In4GaPAs4 (R3m)

The starting structure is that of InAs (F-43m), with 1/5 of the As replaced by P and 1/5 of the In replaced by Ga in one ordered arrangement.

Method
The geometry is from PBEsol (VASP, 450 eV cutoff) under symmetry constraints. Values from the machine-learned potential SevenNet-l3i5 follow a separate relaxation.

Computing times, on virtual CPUs of a shared server
Method | k-points | One run
PBEsol (VASP) | 7×7×7 | 3.8 min on 2 CPUs
SevenNet-l3i5 | n/a | under 1 s on 1 CPU
One run is the wall time to compute the 10-atom cell from scratch, at fixed geometry with those k-points, plus any analysis of its bands, orbitals and charges, which differs between methods.

The formation energy's elemental references include orthorhombic P.

Structure
The crystal is trigonal (R3m). Its primitive cell in extended XYZ format, in Å:
10
Lattice="2.1087 3.6523 0 -2.1087 3.6523 0 0 -2.4349 17.2344" pbc="T T T"
P 0 0 10.2
Ga 0 0 7.839
As 0 4.87 17.205
As 0 2.435 3.53
As 0 4.87 7.103
As 0 2.435 13.646
In 0 2.435 0.903
In 0 4.87 4.465
In 0 2.435 11.015
In 0 4.87 14.577

Ga has 3 As at 2.54 and 1 P at 2.36 Å.

Properties
Formation energy (eV/atom): PBEsol gives −0.206, SevenNet-l3i5 gives −0.246
Volume per atom (Å³): PBEsol gives 26.55, SevenNet-l3i5 gives 27.82
Bulk modulus (GPa): PBEsol gives 59, SevenNet-l3i5 gives 51
Shear modulus (GPa): PBEsol gives 28, SevenNet-l3i5 gives 24
Highest TO phonon at Γ (cm⁻¹): PBEsol gives 339, SevenNet-l3i5 gives 331

It has no band gap in PBEsol.

Stability
At 0 K, PBEsol finds no imaginary vibration at the zone centre.